Relaxed structures: Sn2SSe3

The amount of Sb in Sn2SSe3 was varied, by putting it in place of one Sn atom (next to 2 S and 4 Se) in cells of 24 and 12 atoms. In each cell the atoms and the lattice relaxed.

Sb substituting for Sn (next to 2 S and 4 Se) in Sn2SSe3 (Pc), 12.5% Sb, relaxed in r2SCAN+D3(BJ) (VASP):
24
Lattice="-6.1441 0.0031 6.5552 6.1559 -0.0049 6.5658 6.1447 7.5768 0.0042" pbc="T T T"
Se 1.578 0.921 1.111
Se 4.537 6.614 2.189
Sn -0.024 0.97 3.274
Sn 6.123 4.718 3.294
Se 1.566 2.845 4.372
Se 1.551 6.633 4.366
Se 7.703 6.629 4.372
Se 4.516 0.918 5.439
S 4.669 4.753 5.448
Se -1.606 0.967 5.469
Sn -0.026 6.607 6.541
Sn 6.125 6.61 6.546
Sn -0.02 2.864 6.578
Sb 6.142 2.858 6.579
Se 1.562 0.947 7.651
Se 1.571 4.738 7.656
Se 7.742 4.757 7.68
Se 4.545 6.605 8.749
S -1.449 2.858 8.756
S 4.669 2.853 8.794
Sn -0.016 0.965 9.819
Sn 6.124 4.711 9.873
Se 1.602 2.846 10.907
S 4.694 4.714 12.04

Sb substituting for Sn (next to 2 S and 4 Se) in Sn2SSe3 (Pc), 12.5% Sb, relaxed in rev-vdW-DF2 (VASP):
24
Lattice="-5.9983 0.0048 6.6212 6.0092 -0.0069 6.6312 5.9964 7.6511 0.0038" pbc="T T T"
Se 1.607 0.935 1.12
Se 4.361 6.679 2.206
Sn -0.02 0.983 3.305
Sn 5.973 4.76 3.327
Se 1.588 2.879 4.413
Se 1.575 6.698 4.411
Se 7.586 6.689 4.417
Se 4.337 0.926 5.495
Se -1.631 0.973 5.524
S 4.496 4.799 5.505
Sn -0.025 2.894 6.644
Sb 5.989 2.886 6.645
Sn -0.025 6.673 6.606
Sn 5.983 6.67 6.611
Se 1.586 0.96 7.729
Se 1.592 4.782 7.73
Se 7.622 4.798 7.755
S -1.474 2.886 8.846
Se 4.369 6.671 8.832
S 4.493 2.879 8.881
Sn -0.015 0.978 9.919
Sn 5.97 4.755 9.971
Se 1.626 2.877 11.021
S 4.523 4.761 12.162

Sb substituting for Sn (next to 2 S and 4 Se) in Sn2SSe3 (Pc), 25% Sb, relaxed in r2SCAN+D3(BJ) (VASP):
12
Lattice="-6.1933 0.001 -0.0197 -0.0221 0.0041 -6.5727 0.0015 -7.596 0.0048" pbc="T T T"
Sb -0.031 -4.722 -6.555
Se -4.637 -6.681 -5.482
Se -4.627 -2.807 -5.481
Se -1.619 -0.965 -4.38
S -1.486 -4.728 -4.316
Sn -0.037 -6.629 -3.294
Sn -0.04 -2.859 -3.264
Se -4.612 -4.742 -2.253
Se -4.654 -0.947 -2.22
Se -1.64 -6.678 -1.114
S -1.481 -2.821 -1.105
Sn -0.033 -0.969 -0.021

Sb substituting for Sn (next to 2 S and 4 Se) in Sn2SSe3 (Pc), 25% Sb, relaxed in rev-vdW-DF2 (VASP):
12
Lattice="-6.0171 0.0051 -0.0095 -0.0105 0.0045 -6.6235 0.0065 -7.6813 0.0052" pbc="T T T"
Sb -0.022 -4.774 -6.606
Se -4.414 -6.736 -5.513
Se -4.41 -2.846 -5.514
S -1.51 -4.782 -4.353
Se -1.641 -0.974 -4.42
Sn -0.023 -6.697 -3.318
Sn -0.04 -2.897 -3.29
Se -4.401 -4.784 -2.251
Se -4.44 -0.958 -2.228
Se -1.664 -6.751 -1.121
S -1.506 -2.858 -1.111
Sn -0.022 -0.982 -0.022
